Relaxed structures from a DFT study of Sb on Zr's site in ZrO2 (P21/c)

They can include metastable forms and reference structures, such as a clean host or a free molecule. Learned potentials proposed many of the starting structures, and made any amorphous part.

A periodic cell (O48SbZr23, charge +1), relaxed in DD-RSH-CAM:
72
Lattice="6.0144 -5.2253 -5.2696 6.0144 5.2253 -5.2696 3.4302 0 10.5104" pbc="T T T"
O 8.59 0.919 -7.142
Zr 10.22 -0.277 -6.764
Zr 7.405 2.374 -6.408
O 9.017 -1.74 -5.986
O 10.953 1.27 -5.469
O 11.34 -1.296 -5.13
O 6.209 -1.195 -5.149
O 6.241 4.208 -4.998
O 7.988 -3.655 -4.467
O 8.149 1.685 -4.516
Zr 9.834 2.813 -4.184
Zr 9.797 -2.424 -4.144
Zr 12.081 0.212 -3.778
Zr 6.931 0.24 -3.748
O 8.595 -0.954 -3.405
O 5.472 -3.967 -2.909
O 10.514 1.322 -2.816
O 5.381 1.367 -2.769
O 5.776 -1.373 -2.504
O 10.943 -1.36 -2.522
O 5.875 3.929 -2.471
O 7.699 -4.361 -1.85
O 2.545 0.922 -1.867
O 7.707 0.907 -1.874
O 12.825 0.925 -1.916
Zr 14.534 -0.149 -1.557
Zr 4.229 -0.224 -1.537
Zr 9.403 -0.226 -1.549
Zr 6.503 -2.804 -1.108
Zr 6.525 2.368 -1.087
O 3.044 -1.695 -0.761
O 8.195 -1.705 -0.787
O 8.203 3.522 -0.763
O 10.097 1.265 -0.167
O 4.934 1.255 -0.13
O 5.379 -1.289 0.13
O 10.529 -1.272 0.111
O 7.267 -3.529 0.742
O 12.427 1.683 0.736
O 7.272 1.687 0.761
Zr 8.961 -2.383 1.086
Zr 8.958 2.841 1.117
Zr 6.062 0.221 1.511
Zr 11.224 0.215 1.486
Sb 0.967 0.14 1.694
O 7.75 4.314 1.842
O 12.905 -0.96 1.896
O 2.575 -0.935 1.889
O 7.749 -0.918 1.852
O 9.675 -3.891 2.425
O 4.491 1.32 2.49
O 9.69 1.327 2.462
O 10.074 -1.345 2.74
O 4.898 -1.358 2.757
O 10.073 3.878 2.799
O 6.847 0.949 3.369
Zr 8.527 -0.198 3.714
Zr 3.437 -0.237 3.789
Zr 10.737 -2.852 4.098
Zr 5.631 -2.846 4.144
Zr 5.657 2.404 4.143
O 7.279 -1.638 4.48
O 7.38 3.555 4.5
O 9.085 -3.768 4.92
O 4.109 1.272 5.103
O 9.248 1.367 5.097
O 4.503 -1.276 5.416
O 6.432 1.707 6.01
Zr 8.115 -2.386 6.289
Zr 8.097 2.851 6.351
Zr 5.236 0.224 6.774
O 6.894 -0.921 7.113

A periodic cell (O48SbZr23, net moment 1 μB), relaxed in DD-RSH-CAM:
72
Lattice="6.0144 -5.2253 -5.2696 6.0144 5.2253 -5.2696 3.4302 0 10.5104" pbc="T T T"
O 8.552 0.908 -7.123
Zr 10.241 -0.227 -6.795
Zr 7.327 -2.834 -6.391
Zr 7.349 2.406 -6.379
O 9.043 -1.706 -6.028
O 10.945 1.276 -5.402
O 6.21 3.926 -5.192
O 11.375 -1.269 -5.132
O 6.226 -1.249 -5.136
O 8.095 -3.525 -4.482
O 8.125 1.713 -4.493
Zr 9.824 -2.382 -4.164
Zr 9.835 2.808 -4.185
Zr 12.084 0.221 -3.754
Zr 6.922 0.227 -3.745
O 8.623 -0.907 -3.415
O 5.37 1.346 -2.776
O 10.518 1.339 -2.787
O 5.37 -3.855 -2.741
O 5.806 -1.325 -2.501
O 10.948 -1.338 -2.514
O 5.795 3.865 -2.472
O 7.71 -4.326 -1.856
O 2.541 0.917 -1.858
O 7.699 0.915 -1.865
O 12.842 0.919 -1.893
Zr 14.556 -0.199 -1.552
Zr 4.234 -0.217 -1.538
Zr 9.393 -0.215 -1.542
Zr 6.477 -2.804 -1.101
Zr 6.503 2.384 -1.106
O 3.047 -1.703 -0.775
O 8.192 -1.702 -0.794
O 8.205 3.531 -0.787
O 10.093 1.276 -0.154
O 4.94 1.269 -0.138
O 5.375 -1.278 0.124
O 10.515 -1.265 0.119
O 7.267 -3.524 0.748
O 7.268 1.704 0.766
O 12.42 1.702 0.751
Zr 8.961 -2.383 1.084
Zr 8.964 2.842 1.093
Zr 6.067 0.229 1.516
Zr 11.22 0.228 1.507
Sb 1.02 0.208 1.642
O 7.755 -0.912 1.841
O 12.914 -0.912 1.845
O 7.761 4.316 1.84
O 2.651 -0.906 1.878
O 9.674 -3.88 2.437
O 4.506 1.341 2.489
O 9.662 1.348 2.473
O 10.078 -1.338 2.745
O 10.097 3.891 2.729
O 4.943 -1.346 2.76
O 6.838 0.927 3.383
Zr 8.528 -0.214 3.722
Zr 3.442 -0.232 3.772
Zr 5.644 -2.843 4.147
Zr 5.645 2.406 4.144
O 7.308 -1.67 4.477
O 7.311 3.553 4.476
O 9.139 -3.846 4.985
O 4.091 1.274 5.11
O 9.231 1.273 5.104
O 4.515 -1.266 5.387
O 6.416 1.708 6.014
Zr 8.119 -2.398 6.33
Zr 8.107 2.851 6.339
Zr 5.225 0.227 6.775
O 6.909 -0.912 7.105

A periodic cell (O48SbZr23, charge -1), relaxed in DD-RSH-CAM:
72
Lattice="6.0144 -5.2253 -5.2696 6.0144 5.2253 -5.2696 3.4302 0 10.5104" pbc="T T T"
O 8.509 0.864 -7.11
Zr 10.241 -0.227 -6.81
Zr 7.329 -2.837 -6.384
Zr 7.319 2.397 -6.376
O 9.039 -1.691 -6.03
O 10.937 1.25 -5.348
O 6.111 3.77 -5.332
O 6.235 -1.293 -5.122
O 11.389 -1.273 -5.112
O 8.147 -3.468 -4.494
O 8.101 1.732 -4.472
Zr 9.841 -2.362 -4.169
Zr 9.838 2.786 -4.18
Zr 6.91 0.208 -3.748
Zr 12.073 0.215 -3.734
O 8.633 -0.894 -3.413
O 5.357 1.289 -2.786
O 10.505 1.337 -2.762
O 5.248 -3.781 -2.623
O 5.834 -1.316 -2.5
O 10.936 -1.336 -2.501
O 5.672 3.75 -2.424
O 7.691 0.908 -1.858
O 12.837 0.906 -1.884
O 7.741 -4.297 -1.844
O 2.538 0.899 -1.849
Zr 4.237 -0.236 -1.542
Zr 9.376 -0.224 -1.529
Zr 14.556 -0.234 -1.548
Zr 6.449 -2.825 -1.093
Zr 6.474 2.364 -1.111
O 3.035 -1.716 -0.773
O 8.178 -1.707 -0.788
O 8.193 3.527 -0.797
O 4.935 1.254 -0.137
O 10.083 1.27 -0.143
O 5.369 -1.294 0.124
O 10.49 -1.275 0.132
O 7.258 -3.534 0.762
O 7.26 1.696 0.781
O 12.407 1.698 0.767
Zr 8.951 -2.399 1.089
Zr 8.957 2.83 1.084
Zr 6.063 0.216 1.529
Zr 11.211 0.218 1.52
Sb 1.119 0.237 1.615
O 7.753 -0.921 1.842
O 12.896 -0.904 1.823
O 7.756 4.301 1.848
O 2.773 -0.881 1.885
O 9.68 -3.896 2.429
O 4.515 1.345 2.493
O 9.634 1.347 2.478
O 10.11 3.887 2.686
O 5.006 -1.355 2.782
O 10.068 -1.353 2.754
O 6.834 0.916 3.394
Zr 8.517 -0.241 3.737
Zr 3.459 -0.248 3.778
Zr 5.653 -2.855 4.157
Zr 5.632 2.401 4.152
O 7.302 -1.676 4.493
O 7.22 3.582 4.486
O 9.122 -3.845 4.957
O 9.221 1.2 5.113
O 4.086 1.262 5.119
O 4.513 -1.276 5.379
O 6.413 1.69 6.02
Zr 8.094 2.84 6.34
Zr 8.124 -2.434 6.357
Zr 5.221 0.21 6.78
O 6.913 -0.931 7.11
